Relaxed structures: ZrNi5B2

Films of ZrNi5B2 with (100) faces were cut to different thicknesses. Each has the bulk's composition, and bare surfaces. Indices refer to the conventional cell of the ordered crystal (Immm). The in-plane lattice was held at the bulk's, and all atoms relaxed.

The (100) surface of ZrNi5B2 (Immm), 5.1 Å film, relaxed in r2SCAN:
24
Lattice="6.0993 0 0 0 8.0819 0 0 0 16.3717" pbc="T T F"
Ni 0 4.041 6.447
Ni 1.812 1.275 6.56
Ni 4.287 1.275 6.56
B 0 2.042 6.631
Zr 3.05 4.041 6.65
B 0 6.04 6.631
Ni 1.812 6.807 6.56
Ni 4.287 6.807 6.56
Zr 0 0 8.186
Ni 3.05 0 8.186
B 3.05 1.998 8.186
Ni 1.171 2.851 8.186
Ni 4.928 2.851 8.186
Ni 1.171 5.231 8.186
Ni 4.928 5.231 8.186
B 3.05 6.084 8.186
B 0 2.042 9.741
Zr 3.05 4.041 9.722
B 0 6.04 9.741
Ni 1.812 1.275 9.812
Ni 4.287 1.275 9.812
Ni 1.812 6.807 9.812
Ni 4.287 6.807 9.812
Ni 0 4.041 9.925

The (100) surface of ZrNi5B2 (Immm), 5.1 Å film, relaxed in PBEsol:
24
Lattice="6.0809 0 0 0 8.0588 0 0 0 16.3717" pbc="T T F"
Ni 0 4.029 6.446
Ni 1.807 1.266 6.561
Ni 4.274 1.266 6.561
B 0 2.035 6.645
B 0 6.024 6.645
Ni 1.807 6.793 6.561
Ni 4.274 6.793 6.561
Zr 3.04 4.029 6.655
Zr 0 0 8.186
Ni 3.04 0 8.186
B 3.04 1.993 8.186
Ni 1.172 2.844 8.186
Ni 4.909 2.844 8.186
Ni 1.172 5.215 8.186
Ni 4.909 5.215 8.186
B 3.04 6.066 8.186
B 0 2.035 9.726
Zr 3.04 4.029 9.717
B 0 6.024 9.726
Ni 1.807 1.266 9.811
Ni 4.274 1.266 9.811
Ni 1.807 6.793 9.811
Ni 4.274 6.793 9.811
Ni 0 4.029 9.926

The (100) surface of ZrNi5B2 (Immm), 6.7 Å film, relaxed in r2SCAN:
32
Lattice="6.0993 0 0 0 8.0819 0 0 0 18.0576" pbc="T T F"
Ni 1.793 1.261 6.524
Ni 4.306 1.261 6.524
Ni 0 4.041 6.469
Ni 1.793 6.821 6.524
Ni 4.306 6.821 6.524
B 0 2.063 6.671
Zr 3.05 4.041 6.715
B 0 6.019 6.671
Zr 0 0 8.141
Ni 3.05 0 8.125
B 3.05 1.991 8.082
B 3.05 6.091 8.082
Ni 1.181 2.815 8.194
Ni 4.919 2.815 8.194
Ni 1.181 5.267 8.194
Ni 4.919 5.267 8.194
Ni 1.869 1.226 9.864
Ni 4.23 1.226 9.864
Ni 0 4.041 9.932
Zr 3.05 4.041 9.917
Ni 1.869 6.856 9.864
Ni 4.23 6.856 9.864
B 0 2.05 9.976
B 0 6.032 9.976
Zr 0 0 11.343
B 3.05 1.978 11.386
B 3.05 6.104 11.386
Ni 1.256 2.78 11.534
Ni 4.843 2.78 11.534
Ni 1.256 5.302 11.534
Ni 4.843 5.302 11.534
Ni 3.05 0 11.588

The (100) surface of ZrNi5B2 (Immm), 6.7 Å film, relaxed in PBEsol:
32
Lattice="6.0809 0 0 0 8.0588 0 0 0 18.0576" pbc="T T F"
Ni 1.789 1.257 6.53
Ni 4.291 1.257 6.53
Ni 0 4.029 6.472
Ni 1.789 6.802 6.53
Ni 4.291 6.802 6.53
B 0 2.056 6.689
Zr 3.04 4.029 6.72
B 0 6.002 6.689
Zr 0 0 8.145
Ni 3.04 0 8.127
B 3.04 1.987 8.089
B 3.04 6.072 8.089
Ni 1.179 2.809 8.199
Ni 4.902 2.809 8.199
Ni 1.179 5.249 8.199
Ni 4.902 5.249 8.199
Ni 1.861 1.22 9.858
Ni 4.22 1.22 9.858
Ni 0 4.029 9.93
Zr 3.04 4.029 9.913
Ni 1.861 6.839 9.858
Ni 4.22 6.839 9.858
B 0 2.043 9.969
B 0 6.016 9.969
Zr 0 0 11.338
B 3.04 1.973 11.369
B 3.04 6.086 11.369
Ni 1.251 2.773 11.528
Ni 4.83 2.773 11.528
Ni 1.251 5.286 11.528
Ni 4.83 5.286 11.528
Ni 3.04 0 11.586
